Relaxed structures: Hf3ZrSb2As2

One point defect at a time was put into Hf3ZrSb2As2: Hf-on-Zr antisite; Hf vacancy (site 3 of 3); As interstitial. The perfect cell has 32 atoms. Its lattice was held, and the atoms relaxed.

A neutral Hf-on-Zr antisite in Hf3ZrSb2As2 (P3m1), 32-atom cell, relaxed in r2SCAN:
{"group": "P3m1", "cell": {"a": 7.826, "c": 13.181}, "sites": [["As", "1c", "2/3", "1/3", 0.3913], ["As", "1c", "2/3", "1/3", 0.8948], ["As", "3d", 0.1654, 0.3308, 0.8938], ["As", "3d", 0.1667, 0.3333, 0.3911], ["Hf", "1a", 0, 0, 0.4981], ["Hf", "1a", 0, 0, 0.7841], ["Hf", "1b", "1/3", "2/3", 0.2841], ["Hf", "1b", "1/3", "2/3", 0.9991], ["Hf", "3d", 0.0002, 0.5001, 0.4984], ["Hf", "3d", 0.3334, 0.1667, 0.2839], ["Hf", "3d", 0.3338, 0.1669, 0.0005], ["Sb", "1a", 0, 0, 0.1424], ["Sb", "1b", "1/3", "2/3", 0.6396], ["Sb", "3d", 0.0007, 0.5004, 0.1422], ["Sb", "3d", 0.3322, 0.1661, 0.6401], ["Zr", "3d", 0.5, 0.0001, 0.7847]]}

A neutral Hf-on-Zr antisite in Hf3ZrSb2As2 (P3m1), 32-atom cell, relaxed in PBEsol:
{"group": "P3m1", "cell": {"a": 7.734, "c": 13.125}, "sites": [["As", "1c", "2/3", "1/3", 0.3914], ["As", "1c", "2/3", "1/3", 0.8943], ["As", "3d", 0.1656, 0.3313, 0.8935], ["As", "3d", 0.1667, 0.3334, 0.3912], ["Hf", "1a", 0, 0, 0.4981], ["Hf", "1a", 0, 0, 0.7844], ["Hf", "1b", "1/3", "2/3", 0.2843], ["Hf", "1b", "1/3", "2/3", 0.9989], ["Hf", "3d", 0.0001, 0.5001, 0.4984], ["Hf", "3d", 0.3334, 0.1667, 0.2841], ["Hf", "3d", 0.3337, 0.1669, 0.0001], ["Sb", "1a", 0, 0, 0.1423], ["Sb", "1b", "1/3", "2/3", 0.64], ["Sb", "3d", 0.0006, 0.5003, 0.1421], ["Sb", "3d", 0.3324, 0.1662, 0.6405], ["Zr", "3d", 0.5001, 0.0001, 0.7849]]}

A neutral Hf vacancy (site 3 of 3) in Hf3ZrSb2As2 (P3m1), 32-atom cell, relaxed in r2SCAN:
{"group": "P3m1", "cell": {"a": 7.826, "c": 13.181}, "sites": [["As", "1c", "2/3", "1/3", 0.3913], ["As", "1c", "2/3", "1/3", 0.8969], ["As", "3d", 0.1633, 0.3266, 0.3963], ["As", "3d", 0.1678, 0.3355, 0.8923], ["Hf", "1b", "1/3", "2/3", 0.0013], ["Hf", "1b", "1/3", "2/3", 0.2836], ["Hf", "3d", 0.3307, 0.1653, 0.0008], ["Hf", "3d", 0.3309, 0.1654, 0.2844], ["Hf", "3d", 0.5003, 0.0005, 0.4995], ["Sb", "1a", 0, 0, 0.1427], ["Sb", "1b", "1/3", "2/3", 0.64], ["Sb", "3d", 0.0001, 0.5, 0.1427], ["Sb", "3d", 0.3247, 0.1623, 0.6372], ["Zr", "1a", 0, 0, 0.782], ["Zr", "3d", 0.504, 0.0081, 0.7809]]}

A neutral Hf vacancy (site 3 of 3) in Hf3ZrSb2As2 (P3m1), 32-atom cell, relaxed in PBEsol:
{"group": "P3m1", "cell": {"a": 7.734, "c": 13.125}, "sites": [["As", "1c", "2/3", "1/3", 0.3916], ["As", "1c", "2/3", "1/3", 0.8959], ["As", "3d", 0.1598, 0.3195, 0.3986], ["As", "3d", 0.168, 0.3361, 0.8914], ["Hf", "1b", "1/3", "2/3", 0.0006], ["Hf", "1b", "1/3", "2/3", 0.2868], ["Hf", "3d", 0.0007, 0.5003, 0.4988], ["Hf", "3d", 0.3308, 0.1654, 0.0004], ["Hf", "3d", 0.3316, 0.1658, 0.2843], ["Sb", "1a", 0, 0, 0.1425], ["Sb", "1b", "1/3", "2/3", 0.6404], ["Sb", "3d", 0.0016, 0.5008, 0.1428], ["Sb", "3d", 0.3222, 0.1611, 0.6361], ["Zr", "1a", 0, 0, 0.7831], ["Zr", "3d", 0.5039, 0.0078, 0.7808]]}

A neutral As interstitial in Hf3ZrSb2As2 (P3m1), 32-atom cell, relaxed in r2SCAN:
{"group": "P3m1", "cell": {"a": 7.826, "c": 13.181}, "sites": [["As", "1a", 0, 0, 0.3834], ["As", "1a", 0, 0, 0.6434], ["As", "1a", 0, 0, 0.9042], ["As", "3d", 0.5082, 0.0164, 0.8982], ["As", "3d", 0.5092, 0.0185, 0.3928], ["Hf", "1b", "1/3", "2/3", 0.4716], ["Hf", "1c", "2/3", "1/3", 0.011], ["Hf", "1c", "2/3", "1/3", 0.2777], ["Hf", "3d", 0.1701, 0.3402, 0.0021], ["Hf", "3d", 0.1717, 0.3434, 0.287], ["Hf", "3d", 0.3184, 0.1592, 0.5042], ["Sb", "1b", "1/3", "2/3", 0.144], ["Sb", "1c", "2/3", "1/3", 0.6403], ["Sb", "3d", 0.1999, 0.3999, 0.6413], ["Sb", "3d", 0.3255, 0.1628, 0.1448], ["Zr", "1b", "1/3", "2/3", 0.8138], ["Zr", "3d", 0.3226, 0.1613, 0.7828]]}

A neutral As interstitial in Hf3ZrSb2As2 (P3m1), 32-atom cell, relaxed in PBEsol:
{"group": "P3m1", "cell": {"a": 7.734, "c": 13.125}, "sites": [["As", "1a", 0, 0, 0.3833], ["As", "1a", 0, 0, 0.6438], ["As", "1a", 0, 0, 0.9033], ["As", "3d", 0.5084, 0.0168, 0.8976], ["As", "3d", 0.5095, 0.019, 0.3931], ["Hf", "1b", "1/3", "2/3", 0.4721], ["Hf", "1c", "2/3", "1/3", 0.0113], ["Hf", "1c", "2/3", "1/3", 0.2773], ["Hf", "3d", 0.17, 0.3401, 0.0016], ["Hf", "3d", 0.1719, 0.3438, 0.2873], ["Hf", "3d", 0.3178, 0.1589, 0.504], ["Sb", "1b", "1/3", "2/3", 0.1437], ["Sb", "1c", "2/3", "1/3", 0.6405], ["Sb", "3d", 0.2002, 0.4003, 0.6418], ["Sb", "3d", 0.3244, 0.1622, 0.1447], ["Zr", "1b", "1/3", "2/3", 0.8137], ["Zr", "3d", 0.3226, 0.1613, 0.7831]]}
